Relaxed structures: LaTi2Ir3

In LaTi2Ir3, every La atom was replaced by Li, Mg or Sr. Each began in the structure of LaTi2Ir3, and the atoms and the lattice relaxed within its symmetry.

LaTi2Ir3 (P4/mmm), relaxed in vdW-DF3-opt2 (Quantum ESPRESSO):
{"group": "P4/mmm", "cell": {"a": 3.086, "c": 10.77}, "sites": [["Ir", "1d", 0.5, 0.5, 0.5], ["Ir", "2h", 0.5, 0.5, 0.2182], ["La", "1a", 0, 0, 0], ["Ti", "2g", 0, 0, 0.3474]]}

LaTi2Ir3 (P4/mmm), relaxed in HSE06 (our DFT code):
{"group": "P4/mmm", "cell": {"a": 3.077, "c": 10.792}, "sites": [["Ir", "1d", 0.5, 0.5, 0.5], ["Ir", "2h", 0.5, 0.5, 0.2206], ["La", "1a", 0, 0, 0], ["Ti", "2g", 0, 0, 0.3471]]}

LaTi2Ir3 (P4/mmm), relaxed in HISS (our DFT code):
{"group": "P4/mmm", "cell": {"a": 3.068, "c": 10.784}, "sites": [["Ir", "1d", 0.5, 0.5, 0.5], ["Ir", "2h", 0.5, 0.5, 0.2215], ["La", "1a", 0, 0, 0], ["Ti", "2g", 0, 0, 0.3472]]}

LiTi2Ir3 (P4/mmm), relaxed in PBEsol (our DFT code):
{"group": "P4/mmm", "cell": {"a": 3.061, "c": 8.778}, "sites": [["Ir", "1d", 0.5, 0.5, 0.5], ["Ir", "2h", 0.5, 0.5, 0.16], ["Li", "1a", 0, 0, 0], ["Ti", "2g", 0, 0, 0.3164]]}

LiTi2Ir3 (P4/mmm), relaxed in vdW-DF3-opt2 (Quantum ESPRESSO):
{"group": "P4/mmm", "cell": {"a": 3.081, "c": 8.816}, "sites": [["Ir", "1d", 0.5, 0.5, 0.5], ["Ir", "2h", 0.5, 0.5, 0.1607], ["Li", "1a", 0, 0, 0], ["Ti", "2g", 0, 0, 0.3165]]}

LiTi2Ir3 (P4/mmm), relaxed in HSE06 (our DFT code):
{"group": "P4/mmm", "cell": {"a": 3.067, "c": 8.806}, "sites": [["Ir", "1d", 0.5, 0.5, 0.5], ["Ir", "2h", 0.5, 0.5, 0.1621], ["Li", "1a", 0, 0, 0], ["Ti", "2g", 0, 0, 0.3145]]}

LiTi2Ir3 (P4/mmm), relaxed in HISS (our DFT code):
{"group": "P4/mmm", "cell": {"a": 3.055, "c": 8.789}, "sites": [["Ir", "1d", 0.5, 0.5, 0.5], ["Ir", "2h", 0.5, 0.5, 0.1627], ["Li", "1a", 0, 0, 0], ["Ti", "2g", 0, 0, 0.3143]]}

MgTi2Ir3 (P4/mmm), relaxed in vdW-DF3-opt2 (Quantum ESPRESSO):
{"group": "P4/mmm", "cell": {"a": 2.999, "c": 9.991}, "sites": [["Ir", "1d", 0.5, 0.5, 0.5], ["Ir", "2h", 0.5, 0.5, 0.1795], ["Mg", "1a", 0, 0, 0], ["Ti", "2g", 0, 0, 0.3294]]}

MgTi2Ir3 (P4/mmm), relaxed in HISS (our DFT code):
{"group": "P4/mmm", "cell": {"a": 2.97, "c": 10.052}, "sites": [["Ir", "1d", 0.5, 0.5, 0.5], ["Ir", "2h", 0.5, 0.5, 0.1818], ["Mg", "1a", 0, 0, 0], ["Ti", "2g", 0, 0, 0.3292]]}

SrTi2Ir3 (P4/mmm), relaxed in PBEsol (our DFT code):
{"group": "P4/mmm", "cell": {"a": 3.062, "c": 10.814}, "sites": [["Ir", "1d", 0.5, 0.5, 0.5], ["Ir", "2h", 0.5, 0.5, 0.2211], ["Sr", "1a", 0, 0, 0], ["Ti", "2g", 0, 0, 0.3469]]}

SrTi2Ir3 (P4/mmm), relaxed in vdW-DF3-opt2 (Quantum ESPRESSO):
{"group": "P4/mmm", "cell": {"a": 3.088, "c": 10.822}, "sites": [["Ir", "1d", 0.5, 0.5, 0.5], ["Ir", "2h", 0.5, 0.5, 0.2211], ["Sr", "1a", 0, 0, 0], ["Ti", "2g", 0, 0, 0.3467]]}

SrTi2Ir3 (P4/mmm), relaxed in HSE06 (our DFT code):
{"group": "P4/mmm", "cell": {"a": 3.08, "c": 10.852}, "sites": [["Ir", "1d", 0.5, 0.5, 0.5], ["Ir", "2h", 0.5, 0.5, 0.2238], ["Sr", "1a", 0, 0, 0], ["Ti", "2g", 0, 0, 0.3467]]}

SrTi2Ir3 (P4/mmm), relaxed in HISS (our DFT code):
{"group": "P4/mmm", "cell": {"a": 3.064, "c": 10.862}, "sites": [["Ir", "1d", 0.5, 0.5, 0.5], ["Ir", "2h", 0.5, 0.5, 0.2241], ["Sr", "1a", 0, 0, 0], ["Ti", "2g", 0, 0, 0.3469]]}

SrTi2Ir3 (P4/mmm), held on the lattice of LaTi2Ir3, relaxed in r2SCAN (our DFT code):
{"group": "P4/mmm", "cell": {"a": 3.086, "c": 10.827}, "sites": [["Ir", "1d", 0.5, 0.5, 0.5], ["Ir", "2h", 0.5, 0.5, 0.2223], ["Sr", "1a", 0, 0, 0], ["Ti", "2g", 0, 0, 0.3468]]}

SrTi2Ir3 (P4/mmm), held on the lattice of LaTi2Ir3, relaxed in PBEsol (our DFT code):
{"group": "P4/mmm", "cell": {"a": 3.055, "c": 10.763}, "sites": [["Ir", "1d", 0.5, 0.5, 0.5], ["Ir", "2h", 0.5, 0.5, 0.2201], ["Sr", "1a", 0, 0, 0], ["Ti", "2g", 0, 0, 0.3467]]}

SrTi2Ir3 (P4/mmm), held on the lattice of LaTi2Ir3, relaxed in vdW-DF3-opt2 (Quantum ESPRESSO):
{"group": "P4/mmm", "cell": {"a": 3.086, "c": 10.771}, "sites": [["Ir", "1d", 0.5, 0.5, 0.5], ["Ir", "2h", 0.5, 0.5, 0.2206], ["Sr", "1a", 0, 0, 0], ["Ti", "2g", 0, 0, 0.3465]]}

SrTi2Ir3 (P4/mmm), held on the lattice of LaTi2Ir3, relaxed in HSE06 (our DFT code):
{"group": "P4/mmm", "cell": {"a": 3.077, "c": 10.794}, "sites": [["Ir", "1d", 0.5, 0.5, 0.5], ["Ir", "2h", 0.5, 0.5, 0.2231], ["Sr", "1a", 0, 0, 0], ["Ti", "2g", 0, 0, 0.3464]]}

SrTi2Ir3 (P4/mmm), held on the lattice of LaTi2Ir3, relaxed in HISS (our DFT code):
{"group": "P4/mmm", "cell": {"a": 3.069, "c": 10.784}, "sites": [["Ir", "1d", 0.5, 0.5, 0.5], ["Ir", "2h", 0.5, 0.5, 0.2237], ["Sr", "1a", 0, 0, 0], ["Ti", "2g", 0, 0, 0.3465]]}
